Relaxed structures: Sn4PbGeTe6

In Sn4PbGeTe6, every Te atom was replaced by S or Se. Each began in the structure of Sn4PbGeTe6, and the atoms and the lattice relaxed within its symmetry.

Sn4PbGeS6 (C2/m), unstable to distortion according to a learned potential, relaxed in LDA (VASP):
{"group": "C2/m", "cell": {"a": 20.576, "b": 3.996, "c": 7.029, "beta": 109.44}, "sites": [["Ge", "2a", 0, 0, 0], ["Pb", "2d", 0, 0.5, 0.5], ["S", "4i", 0.0786, 0.5, 0.2263], ["S", "4i", 0.0828, 0, 0.7708], ["S", "4i", 0.2486, 0.5, 0.7342], ["Sn", "4i", 0.1652, 0.5, 0.0039], ["Sn", "4i", 0.1654, 0, 0.4935]]}

Sn4PbGeSe6 (C2/m), unstable to distortion according to a learned potential, relaxed in LDA (VASP):
{"group": "C2/m", "cell": {"a": 21.459, "b": 4.141, "c": 7.219, "beta": 109.48}, "sites": [["Ge", "2a", 0, 0, 0], ["Pb", "2d", 0, 0.5, 0.5], ["Se", "4i", 0.0784, 0.5, 0.2291], ["Se", "4i", 0.0835, 0, 0.767], ["Se", "4i", 0.2477, 0.5, 0.739], ["Sn", "4i", 0.1643, 0, 0.4939], ["Sn", "4i", 0.1667, 0.5, 0.0039]]}
